Relaxed structures: CdSiP2

In CdSiP2, every Cd atom was replaced by Be or Mg. Each began in the structure of CdSiP2, and the atoms and the lattice relaxed within its symmetry.

BeSiP2 (I-42d), relaxed in r2SCAN (our DFT code):
{"group": "I-42d", "cell": {"a": 5.117, "c": 10.2}, "sites": [["Be", "4a", 0, 0, 0], ["P", "8d", 0.2366, 0.75, 0.125], ["Si", "4b", 0, 0, 0.5]]}

BeSiP2 (I-42d), relaxed in PBEsol (VASP):
{"group": "I-42d", "cell": {"a": 5.095, "c": 10.167}, "sites": [["Be", "4a", 0, 0, 0], ["P", "8d", 0.2338, 0.75, 0.125], ["Si", "4b", 0, 0, 0.5]]}

BeSiP2 (I-42d), relaxed in MS1 (VASP):
{"group": "I-42d", "cell": {"a": 5.117, "c": 10.204}, "sites": [["Be", "4a", 0, 0, 0], ["P", "8d", 0.2369, 0.75, 0.125], ["Si", "4b", 0, 0, 0.5]]}

MgSiP2 (I-42d), relaxed in MS1 (VASP):
{"group": "I-42d", "cell": {"a": 5.714, "c": 10.262}, "sites": [["Mg", "4a", 0, 0, 0], ["P", "8d", 0.2069, 0.75, 0.625], ["Si", "4b", 0, 0, 0.5]]}

MgSiP2 (I-42d), held on the lattice of CdSiP2, relaxed in r2SCAN (our DFT code):
{"group": "I-42d", "cell": {"a": 5.695, "c": 10.482}, "sites": [["Mg", "4a", 0, 0, 0], ["P", "8d", 0.2074, 0.75, 0.625], ["Si", "4b", 0, 0, 0.5]]}

MgSiP2 (I-42d), held on the lattice of CdSiP2, relaxed in PBEsol (VASP):
{"group": "I-42d", "cell": {"a": 5.649, "c": 10.502}, "sites": [["Mg", "4a", 0, 0, 0], ["P", "8d", 0.2082, 0.75, 0.625], ["Si", "4b", 0, 0, 0.5]]}

MgSiP2 (I-42d), held on the lattice of CdSiP2, relaxed in MS1 (VASP):
{"group": "I-42d", "cell": {"a": 5.695, "c": 10.524}, "sites": [["Mg", "4a", 0, 0, 0], ["P", "8d", 0.2069, 0.75, 0.625], ["Si", "4b", 0, 0, 0.5]]}

MgSiP2 (I-42d), held on the lattice of CdSiP2, relaxed in HSE06 (VASP):
{"group": "I-42d", "cell": {"a": 5.691, "c": 10.474}, "sites": [["Mg", "4a", 0, 0, 0], ["P", "8d", 0.2067, 0.75, 0.625], ["Si", "4b", 0, 0, 0.5]]}
